Relaxed structures: CaCdZnS3

Biaxial strain was applied to CaCdZnS3 in the (0001) plane. Positive strain is tensile. Indices refer to the conventional cell of the ordered crystal (P3m1). The atoms and the rest of the lattice relaxed, so that the only stress is the imposed one.

CaCdZnS3 (P3m1), relaxed in vdW-DF-C09 (SIESTA):
{"group": "P3m1", "cell": {"a": 4.096, "c": 10.254}, "sites": [["Ca", "1a", 0, 0, 0.3242], ["Cd", "1c", "2/3", "1/3", 0.6795], ["S", "1a", 0, 0, 0.0576], ["S", "1b", "1/3", "2/3", 0.7641], ["S", "1c", "2/3", "1/3", 0.4331], ["Zn", "1b", "1/3", "2/3", 0.9915]]}

CaCdZnS3 (P3m1), -2% biaxial strain in the (0001) plane, relaxed in PBE (VASP):
{"group": "P3m1", "cell": {"a": 4.061, "c": 10.504}, "sites": [["Ca", "1a", 0, 0, 0.322], ["Cd", "1c", "2/3", "1/3", 0.6766], ["S", "1a", 0, 0, 0.0594], ["S", "1b", "1/3", "2/3", 0.7674], ["S", "1c", "2/3", "1/3", 0.4344], ["Zn", "1b", "1/3", "2/3", 0.9903]]}

CaCdZnS3 (P3m1), -2% biaxial strain in the (0001) plane, relaxed in vdW-DF-C09 (SIESTA):
{"group": "P3m1", "cell": {"a": 4.014, "c": 10.436}, "sites": [["Ca", "1a", 0, 0, 0.3217], ["Cd", "1c", "2/3", "1/3", 0.6765], ["S", "1a", 0, 0, 0.0598], ["S", "1b", "1/3", "2/3", 0.7669], ["S", "1c", "2/3", "1/3", 0.4353], ["Zn", "1b", "1/3", "2/3", 0.9899]]}

CaCdZnS3 (P3m1), -1% biaxial strain in the (0001) plane, relaxed in PBE (VASP):
{"group": "P3m1", "cell": {"a": 4.103, "c": 10.428}, "sites": [["Ca", "1a", 0, 0, 0.3233], ["Cd", "1c", "2/3", "1/3", 0.6777], ["S", "1a", 0, 0, 0.0587], ["S", "1b", "1/3", "2/3", 0.7661], ["S", "1c", "2/3", "1/3", 0.4334], ["Zn", "1b", "1/3", "2/3", 0.9908]]}

CaCdZnS3 (P3m1), -1% biaxial strain in the (0001) plane, relaxed in vdW-DF-C09 (SIESTA):
{"group": "P3m1", "cell": {"a": 4.055, "c": 10.344}, "sites": [["Ca", "1a", 0, 0, 0.3229], ["Cd", "1c", "2/3", "1/3", 0.6781], ["S", "1a", 0, 0, 0.0586], ["S", "1b", "1/3", "2/3", 0.7655], ["S", "1c", "2/3", "1/3", 0.4343], ["Zn", "1b", "1/3", "2/3", 0.9906]]}

CaCdZnS3 (P3m1), +1% biaxial strain in the (0001) plane, relaxed in PBE (VASP):
{"group": "P3m1", "cell": {"a": 4.186, "c": 10.271}, "sites": [["Ca", "1a", 0, 0, 0.326], ["Cd", "1c", "2/3", "1/3", 0.6801], ["S", "1a", 0, 0, 0.0574], ["S", "1b", "1/3", "2/3", 0.7636], ["S", "1c", "2/3", "1/3", 0.4313], ["Zn", "1b", "1/3", "2/3", 0.9917]]}

CaCdZnS3 (P3m1), +1% biaxial strain in the (0001) plane, relaxed in vdW-DF-C09 (SIESTA):
{"group": "P3m1", "cell": {"a": 4.137, "c": 10.165}, "sites": [["Ca", "1a", 0, 0, 0.3256], ["Cd", "1c", "2/3", "1/3", 0.6808], ["S", "1a", 0, 0, 0.0568], ["S", "1b", "1/3", "2/3", 0.7627], ["S", "1c", "2/3", "1/3", 0.4319], ["Zn", "1b", "1/3", "2/3", 0.9923]]}

CaCdZnS3 (P3m1), +2% biaxial strain in the (0001) plane, relaxed in PBE (VASP):
{"group": "P3m1", "cell": {"a": 4.227, "c": 10.194}, "sites": [["Ca", "1a", 0, 0, 0.3274], ["Cd", "1c", "2/3", "1/3", 0.6811], ["S", "1a", 0, 0, 0.0568], ["S", "1b", "1/3", "2/3", 0.7624], ["S", "1c", "2/3", "1/3", 0.4301], ["Zn", "1b", "1/3", "2/3", 0.9921]]}

CaCdZnS3 (P3m1), +2% biaxial strain in the (0001) plane, relaxed in vdW-DF-C09 (SIESTA):
{"group": "P3m1", "cell": {"a": 4.178, "c": 10.076}, "sites": [["Ca", "1a", 0, 0, 0.3271], ["Cd", "1c", "2/3", "1/3", 0.6821], ["S", "1a", 0, 0, 0.056], ["S", "1b", "1/3", "2/3", 0.7613], ["S", "1c", "2/3", "1/3", 0.4306], ["Zn", "1b", "1/3", "2/3", 0.9929]]}

CaCdZnS3 (P3m1), +2% biaxial strain in the (0001) plane, other dimensions held, relaxed in PBE (VASP):
{"group": "P3m1", "cell": {"a": 4.227, "c": 10.35}, "sites": [["Ca", "1a", 0, 0, 0.3269], ["Cd", "1c", "2/3", "1/3", 0.6801], ["S", "1a", 0, 0, 0.0578], ["S", "1b", "1/3", "2/3", 0.7632], ["S", "1c", "2/3", "1/3", 0.4312], ["Zn", "1b", "1/3", "2/3", 0.9909]]}

CaCdZnS3 (P3m1), +2% biaxial strain in the (0001) plane, other dimensions held, relaxed in vdW-DF-C09 (SIESTA):
{"group": "P3m1", "cell": {"a": 4.178, "c": 10.254}, "sites": [["Ca", "1a", 0, 0, 0.3266], ["Cd", "1c", "2/3", "1/3", 0.6809], ["S", "1a", 0, 0, 0.0571], ["S", "1b", "1/3", "2/3", 0.7622], ["S", "1c", "2/3", "1/3", 0.4319], ["Zn", "1b", "1/3", "2/3", 0.9913]]}
